Relaxed structures: NbSe2

Biaxial strain was applied to NbSe2 in the (0001) plane. Positive strain is tensile. The atoms and the rest of the lattice relaxed, so that the only stress is the imposed one.

NbSe2 (R3m), -1.5% biaxial strain in the (0001) plane, relaxed in PBE+D3(BJ) (GPAW):
{"group": "R3m", "cell": {"a": 3.365, "c": 18.672}, "sites": [["Nb", "3a", 0, 0, 0.3324], ["Se", "3a", 0, 0, 0.5749], ["Se", "3a", 0, 0, 0.757]]}

NbSe2 (R3m), -3% biaxial strain in the (0001) plane, relaxed in PBE+D3(BJ) (GPAW):
{"group": "R3m", "cell": {"a": 3.314, "c": 18.767}, "sites": [["Nb", "3a", 0, 0, 0.6676], ["Se", "3a", 0, 0, 0.2424], ["Se", "3a", 0, 0, 0.4256]]}

NbSe2 (R3m), -4.5% biaxial strain in the (0001) plane, relaxed in PBE+D3(BJ) (GPAW):
{"group": "R3m", "cell": {"a": 3.262, "c": 18.88}, "sites": [["Nb", "3a", 0, 0, 0.3325], ["Se", "3a", 0, 0, 0.5739], ["Se", "3a", 0, 0, 0.758]]}

NbSe2 (R3m), -4.5% biaxial strain in the (0001) plane, other dimensions held, relaxed in PBE+D3(BJ) (GPAW):
{"group": "R3m", "cell": {"a": 3.262, "c": 18.572}, "sites": [["Nb", "3a", 0, 0, 0.3324], ["Se", "3a", 0, 0, 0.5726], ["Se", "3a", 0, 0, 0.7592]]}
